Relaxed structures: ScAg2InO4

Films of ScAg2InO4 were cut with (10-10) or (11-20) faces. Each has the bulk's composition, and bare surfaces. The in-plane lattice was held at the bulk's, and all atoms relaxed.

The (11-20) surface of ScAg2InO4 (P-3m1), 8.1 Å film, relaxed in HSE06:
40
Lattice="12.484 0 0 0 5.638 0 0 0 19.4696" pbc="T T F"
O 7.293 1.121 6.42
O 5.191 4.517 6.42
Ag 9.387 1.123 6.525
Ag 3.097 4.515 6.525
O 11.451 1.121 6.588
In 6.242 2.819 6.574
O 1.034 4.517 6.588
Sc 0 2.819 6.721
Sc 0 0 8.029
In 6.242 0 8.009
O 5.141 1.837 8.114
O 1.021 1.873 8.136
O 7.343 3.801 8.114
O 11.463 3.765 8.136
Ag 3.081 1.856 8.158
Ag 9.403 3.782 8.158
O 7.305 0.945 9.735
O 11.493 0.947 9.735
Ag 9.408 0.953 9.735
Sc 0 2.819 9.735
In 6.242 2.819 9.735
O 0.991 4.691 9.735
Ag 3.076 4.685 9.735
O 5.179 4.693 9.735
O 1.021 1.873 11.334
Ag 3.081 1.856 11.311
Ag 9.403 3.782 11.311
O 11.463 3.765 11.334
Sc 0 0 11.44
O 5.141 1.837 11.356
O 7.343 3.801 11.356
In 6.242 0 11.461
Sc 0 2.819 12.749
Ag 9.387 1.123 12.945
O 11.451 1.121 12.881
In 6.242 2.819 12.896
O 1.034 4.517 12.881
Ag 3.097 4.515 12.945
O 7.293 1.121 13.049
O 5.191 4.517 13.049

The (11-20) surface of ScAg2InO4 (P-3m1), 8.1 Å film, relaxed in PBEsol:
40
Lattice="12.416 0 0 0 5.6029 0 0 0 19.4696" pbc="T T F"
O 7.268 1.093 6.416
O 5.148 4.51 6.416
O 11.37 1.105 6.626
In 6.208 2.801 6.565
O 1.046 4.498 6.626
Ag 9.328 1.139 6.695
Sc 0 2.801 6.723
Ag 3.088 4.464 6.695
Sc 0 0 8.041
In 6.208 0 8.014
O 5.096 1.833 8.117
O 1.015 1.865 8.142
O 11.401 3.738 8.142
O 7.32 3.77 8.117
Ag 3.054 1.855 8.224
Ag 9.362 3.748 8.224
O 7.283 0.93 9.735
Ag 9.367 0.941 9.735
O 11.429 0.937 9.735
Sc 0 2.801 9.735
In 6.208 2.801 9.735
O 0.987 4.666 9.735
Ag 3.049 4.662 9.735
O 5.133 4.673 9.735
Ag 3.054 1.855 11.246
Ag 9.362 3.748 11.246
O 1.015 1.865 11.327
O 11.401 3.738 11.327
Sc 0 0 11.428
O 5.096 1.833 11.353
O 7.32 3.77 11.353
In 6.208 0 11.455
Sc 0 2.801 12.747
Ag 9.328 1.139 12.775
O 11.37 1.105 12.844
O 1.046 4.498 12.844
Ag 3.088 4.464 12.775
In 6.208 2.801 12.904
O 7.268 1.093 13.053
O 5.148 4.51 13.053

The (11-20) surface of ScAg2InO4 (P-3m1), 8.1 Å film, relaxed in r2SCAN:
40
Lattice="12.5248 0 0 0 5.6166 0 0 0 19.4696" pbc="T T F"
O 7.322 1.103 6.431
O 5.202 4.513 6.431
O 11.474 1.109 6.612
In 6.262 2.808 6.566
O 1.051 4.508 6.612
Ag 9.409 1.126 6.659
Sc 0 2.808 6.713
Ag 3.116 4.49 6.659
Sc 0 0 8.036
In 6.262 0 8.015
O 5.153 1.836 8.117
O 1.027 1.87 8.137
O 11.498 3.747 8.137
O 7.372 3.78 8.117
Ag 3.09 1.852 8.204
Ag 9.435 3.765 8.204
O 7.335 0.935 9.735
Ag 9.441 0.944 9.735
O 11.527 0.941 9.735
Sc 0 2.808 9.735
In 6.262 2.808 9.735
O 0.998 4.676 9.735
Ag 3.084 4.673 9.735
O 5.19 4.682 9.735
O 1.027 1.87 11.333
Ag 3.09 1.852 11.266
O 11.498 3.747 11.333
Ag 9.435 3.765 11.266
Sc 0 0 11.433
O 5.153 1.836 11.353
O 7.372 3.78 11.353
In 6.262 0 11.454
Ag 9.409 1.126 12.811
Sc 0 2.808 12.757
Ag 3.116 4.49 12.811
O 11.474 1.109 12.857
In 6.262 2.808 12.904
O 1.051 4.508 12.857
O 7.322 1.103 13.039
O 5.202 4.513 13.039
